Crystal record: MgErIr4 (F-43m)

MgErIr4 was built from MgYIr4 (F-43m) by replacing Y by Er.

Method
Structure relaxed by PBEsol in our DFT code. Relaxed separately: the hybrid HSE06 (our DFT code) and AM05+U (VASP; U = 6 eV on Er f).

Computing times, on virtual CPUs of a shared AMD EPYC server
Method | k-points | One run
PBEsol (our DFT code) | 9×9×9 | 2.1 min on 1 CPU
AM05+U (VASP) | 9×9×9 | not given
SCAN+rVV10 (VASP) | 9×9×9 | not given
r2SCAN (VASP) | 9×9×9 | not given
HSE06 (our DFT code) | 7×7×7 | 2.4 min on 8 CPUs
HSE12s (our DFT code) | 7×7×7 | 2.1 min on 12 CPUs
One run is the wall time to compute the 6-atom cell from scratch, at fixed geometry with those k-points, plus any analysis of its bands, orbitals and charges, which differs between methods.

PBEsol: Without U the 4f levels lie too near the Fermi level. HSE06: An open 4f shell can settle in one of several states, which need not be the lowest. AM05+U: An open 4f shell can settle in one of several states. HSE06 tends to make a metal's bands too wide and its moments too large, so a GGA is often nearer to measurement. The density of states is a broadened average over interpolated bands, and can be 20% or more from the value at the Fermi level itself. Bulk MgErIr4 was computed with parallel spins. At its relaxed geometry under PBEsol, the lower of two antiparallel starts ends within 15 meV per magnetic atom, so the true order is left open.

Properties
Formation energy (eV/atom): PBEsol gives −0.459
Spin moment per atom (μB): PBEsol gives 0.48, HSE06 gives 0.45, AM05+U gives 0.50
Volume per atom (Å³): PBEsol gives 16.77, HSE06 gives 16.87, AM05+U gives 16.73
Density of states at E_F (states/eV per atom): PBEsol gives 1.73, HSE06 gives 0.66, AM05+U gives 0.89

It has no band gap in PBEsol, and the states at the Fermi level are mainly Er f and Ir d. It has none in HSE06 or HSE12s either. SCAN+rVV10 in the program VASP disagrees on the formation energy, giving −0.754 eV/atom. r2SCAN in the program VASP disagrees on the formation energy, giving −0.659 eV/atom.

Stability
At 0 K, the machine-learned potential MACE-MPA-0 finds no imaginary vibration in a supercell of 48 atoms.

Structure
The crystal is cubic (F-43m). Its primitive cell in extended XYZ format, in Å:
6
Lattice="0 3.6919 3.6919 3.6919 0 3.6919 3.6919 3.6919 0" pbc="T T T"
Mg 5.538 5.538 5.538
Er 0 0 0
Ir 4.614 2.77 4.614
Ir 4.614 4.614 2.77
Ir 2.77 2.77 2.77
Ir 2.77 4.614 4.614